Computed properties of Pb3ZnSe4 (I-42m)

Pb3ZnSe4 was modelled from Hg3ZnSe4 (I-42m) by replacing Hg by Pb.

How was it computed?
We optimised the atoms and lattice with plane-wave r2SCAN in our DFT code, keeping the symmetry. For comparison we relaxed it with the hybrid HSE06 (our DFT code), PBEsol (our DFT code) and r2SCAN+rVV10+SOC (our DFT code).

Computing times, on virtual CPUs of a shared AMD EPYC server
Method | k-points | One run
r2SCAN (our DFT code) | 6×6×6 | 93 s on 1 CPU
PBEsol (our DFT code) | 6×6×6 | 65 s on 1 CPU
MS-B86bl (VASP) | 6×6×6 | not given
r2SCAN+rVV10+SOC (our DFT code) | 6×6×6 | 79 s on 4 CPUs
HSE06 (our DFT code) | 3×3×3 | 56 s on 2 CPUs
HISS (our DFT code) | 3×3×3 | 58 s on 2 CPUs
One run is the wall time to compute the 8-atom cell from scratch, at fixed geometry with those k-points, plus any analysis of its bands, orbitals and charges, which differs between methods. Semilocal runs correct the energies, forces and stresses of HSE06 (our DFT code) and HISS (our DFT code) for a coarse k-mesh, and a single run's time leaves them out.

A machine-learned potential finds that this structure, once disturbed, distorts and gains at least 64 meV per atom. The HSE06 k-mesh is coarse, which can put its gap about 0.1 eV off.

What does the calculation predict?
Property | r2SCAN | HSE06 | PBEsol | r2SCAN+rVV10+SOC
Band gap (eV) | 0.88 | 1.23 | 0.60 | 0.56
Formation energy (eV/atom) | −0.494 | −0.464 | −0.328 | −0.369
Volume per atom (Å³) | 34.90 | 35.23 | 34.06 | 34.23
Harmonic-mean electron mass (m_e) | n/a | n/a | n/a | 0.511
Harmonic-mean hole mass (m_e) | 0.53 | 0.50 | 0.51 | 0.50
Highest TO phonon at Γ (cm⁻¹) | 168 | n/a | 171 | n/a

In r2SCAN the gap is direct; the valence edge is mainly Se p.

What is known of its stability?
At 0 K, r2SCAN finds a vibration that is very soft or unstable.

Where are the atoms?
The crystal is tetragonal (I-42m). Its primitive cell in POSCAR format:
Pb3ZnSe4
1.0
-3.286 3.286 6.4647
3.286 -3.286 6.4647
3.286 3.286 -6.4647
Zn Se Pb
1 4 3
Direct
0.5 0.5 0
0.1713 0.6079 0
0.3921 0.3921 0.5633
0.6079 0.1713 0
0.8287 0.8287 0.4367
0 0 0
0.25 0.75 0.5
0.75 0.25 0.5

Zn has 4 Se at 2.48 Å; Pb has 4 Se at 2.96 to 2.98 Å.